Relaxed structures: CuGaO2

In CuGaO2, every Cu atom was replaced by Ag or Hg. Each began in the structure of CuGaO2, and the atoms and the lattice relaxed within its symmetry.

CuGaO2 (P63/mmc), relaxed in WC (GPAW):
{"group": "P6_3/mmc", "cell": {"a": 2.993, "c": 11.506}, "sites": [["Cu", "2c", "1/3", "2/3", 0.25], ["Ga", "2a", 0, 0, 0], ["O", "4f", "1/3", "2/3", 0.089]]}

CuGaO2 (P63/mmc), relaxed in LDA (CP2K):
{"group": "P6_3/mmc", "cell": {"a": 2.951, "c": 11.378}, "sites": [["Cu", "2c", "1/3", "2/3", 0.25], ["Ga", "2a", 0, 0, 0], ["O", "4f", "1/3", "2/3", 0.0885]]}

AgGaO2 (P63/mmc), relaxed in WC (GPAW):
{"group": "P6_3/mmc", "cell": {"a": 3.005, "c": 12.397}, "sites": [["Ag", "2c", "1/3", "2/3", 0.25], ["Ga", "2a", 0, 0, 0], ["O", "4f", "1/3", "2/3", 0.0823]]}

AgGaO2 (P63/mmc), relaxed in LDA (CP2K):
{"group": "P6_3/mmc", "cell": {"a": 2.965, "c": 12.292}, "sites": [["Ag", "2c", "1/3", "2/3", 0.25], ["Ga", "2a", 0, 0, 0], ["O", "4f", "1/3", "2/3", 0.0815]]}
